Relaxed structures: IrCuAl2

One point defect at a time was put into IrCuAl2: Al vacancy; Cu-on-Al antisite; Ir-on-Cu antisite. The perfect cell has 32 atoms. Its lattice was held, and the atoms relaxed.

IrCuAl2 (Fm-3m), relaxed in r2SCAN+rVV10+SOC:
{"group": "Fm-3m", "cell": {"a": 5.957}, "sites": [["Al", "8c", 0.25, 0.25, 0.25], ["Cu", "4b", 0, 0, 0.5], ["Ir", "4a", 0, 0, 0]]}

A neutral Al vacancy in IrCuAl2 (Fm-3m), 32-atom cell, relaxed in r2SCAN:
{"group": "F-43m", "cell": {"a": 11.945}, "sites": [["Al", "4b", 0, 0, 0.5], ["Al", "4c", 0.25, 0.25, 0.25], ["Al", "4d", 0.25, 0.25, 0.75], ["Al", "24f", 0, 0, 0.2483], ["Al", "24g", 0.0017, 0.25, 0.75], ["Cu", "16e", 0.1174, 0.1174, 0.8826], ["Cu", "16e", 0.1244, 0.1244, 0.3756], ["Ir", "16e", 0.1249, 0.1249, 0.6249], ["Ir", "16e", 0.1266, 0.1266, 0.1266]]}

A neutral Al vacancy in IrCuAl2 (Fm-3m), 32-atom cell, relaxed in PBEsol:
{"group": "F-43m", "cell": {"a": 11.93}, "sites": [["Al", "4a", 0, 0, 0], ["Al", "4b", 0, 0, 0.5], ["Al", "4d", 0.25, 0.25, 0.75], ["Al", "24f", 0, 0, 0.2481], ["Al", "24g", 0.0019, 0.25, 0.25], ["Cu", "16e", 0.1255, 0.1255, 0.6255], ["Cu", "16e", 0.1334, 0.1334, 0.1334], ["Ir", "16e", 0.1235, 0.1235, 0.3765], ["Ir", "16e", 0.1252, 0.1252, 0.8748]]}

A neutral Al vacancy in IrCuAl2 (Fm-3m), 32-atom cell, relaxed in r2SCAN+rVV10+SOC:
{"group": "F-43m", "cell": {"a": 11.914}, "sites": [["Al", "4a", 0, 0, 0], ["Al", "4b", 0, 0, 0.5], ["Al", "4d", 0.25, 0.25, 0.75], ["Al", "24f", 0, 0, 0.2484], ["Al", "24g", 0.0014, 0.25, 0.25], ["Cu", "16e", 0.1257, 0.1257, 0.6257], ["Cu", "16e", 0.1325, 0.1325, 0.1325], ["Ir", "16e", 0.1239, 0.1239, 0.3761], ["Ir", "16e", 0.125, 0.125, 0.875]]}

A neutral Cu-on-Al antisite in IrCuAl2 (Fm-3m), 32-atom cell, relaxed in r2SCAN:
{"group": "F-43m", "cell": {"a": 11.945}, "sites": [["Al", "4b", 0, 0, 0.5], ["Al", "4c", 0.25, 0.25, 0.25], ["Al", "4d", 0.25, 0.25, 0.75], ["Al", "24f", 0, 0, 0.2486], ["Al", "24g", 0.0001, 0.25, 0.25], ["Cu", "4a", 0, 0, 0], ["Cu", "16e", 0.1234, 0.1234, 0.8766], ["Cu", "16e", 0.1243, 0.1243, 0.3757], ["Ir", "16e", 0.1251, 0.1251, 0.6251], ["Ir", "16e", 0.1265, 0.1265, 0.1265]]}

A neutral Cu-on-Al antisite in IrCuAl2 (Fm-3m), 32-atom cell, relaxed in PBEsol:
{"group": "F-43m", "cell": {"a": 11.93}, "sites": [["Al", "4a", 0, 0, 0], ["Al", "4b", 0, 0, 0.5], ["Al", "4d", 0.25, 0.25, 0.75], ["Al", "24f", 0, 0, 0.2501], ["Al", "24g", 0.0017, 0.25, 0.25], ["Cu", "4c", 0.25, 0.25, 0.25], ["Cu", "16e", 0.1257, 0.1257, 0.6257], ["Cu", "16e", 0.1267, 0.1267, 0.1267], ["Ir", "16e", 0.1236, 0.1236, 0.3764], ["Ir", "16e", 0.1249, 0.1249, 0.8751]]}

A neutral Cu-on-Al antisite in IrCuAl2 (Fm-3m), 32-atom cell, relaxed in r2SCAN+rVV10+SOC:
{"group": "F-43m", "cell": {"a": 11.914}, "sites": [["Al", "4a", 0, 0, 0], ["Al", "4b", 0, 0, 0.5], ["Al", "4d", 0.25, 0.25, 0.75], ["Al", "24f", 0, 0, 0.2501], ["Al", "24g", 0.0012, 0.25, 0.25], ["Cu", "4c", 0.25, 0.25, 0.25], ["Cu", "16e", 0.1257, 0.1257, 0.6257], ["Cu", "16e", 0.1266, 0.1266, 0.1266], ["Ir", "16e", 0.1238, 0.1238, 0.3762], ["Ir", "16e", 0.1249, 0.1249, 0.8751]]}

A neutral Ir-on-Cu antisite in IrCuAl2 (Fm-3m), 32-atom cell, relaxed in r2SCAN:
{"group": "Fm-3m", "cell": {"a": 11.945}, "sites": [["Al", "32f", 0.1236, 0.1236, 0.3764], ["Al", "32f", 0.1257, 0.1257, 0.1257], ["Cu", "4b", 0, 0, 0.5], ["Cu", "24d", 0, 0.25, 0.25], ["Ir", "4a", 0, 0, 0], ["Ir", "8c", 0.25, 0.25, 0.25], ["Ir", "24e", 0, 0, 0.2481]]}

A neutral Ir-on-Cu antisite in IrCuAl2 (Fm-3m), 32-atom cell, relaxed in PBEsol:
{"group": "Fm-3m", "cell": {"a": 11.93}, "sites": [["Al", "32f", 0.1237, 0.1237, 0.3763], ["Al", "32f", 0.1258, 0.1258, 0.1258], ["Cu", "4b", 0, 0, 0.5], ["Cu", "24d", 0, 0.25, 0.25], ["Ir", "4a", 0, 0, 0], ["Ir", "8c", 0.25, 0.25, 0.25], ["Ir", "24e", 0, 0, 0.248]]}

A neutral Ir-on-Cu antisite in IrCuAl2 (Fm-3m), 32-atom cell, relaxed in r2SCAN+rVV10+SOC:
{"group": "Fm-3m", "cell": {"a": 11.914}, "sites": [["Al", "32f", 0.1236, 0.1236, 0.3764], ["Al", "32f", 0.1258, 0.1258, 0.1258], ["Cu", "4b", 0, 0, 0.5], ["Cu", "24d", 0, 0.25, 0.25], ["Ir", "4a", 0, 0, 0], ["Ir", "8c", 0.25, 0.25, 0.25], ["Ir", "24e", 0, 0, 0.2479]]}
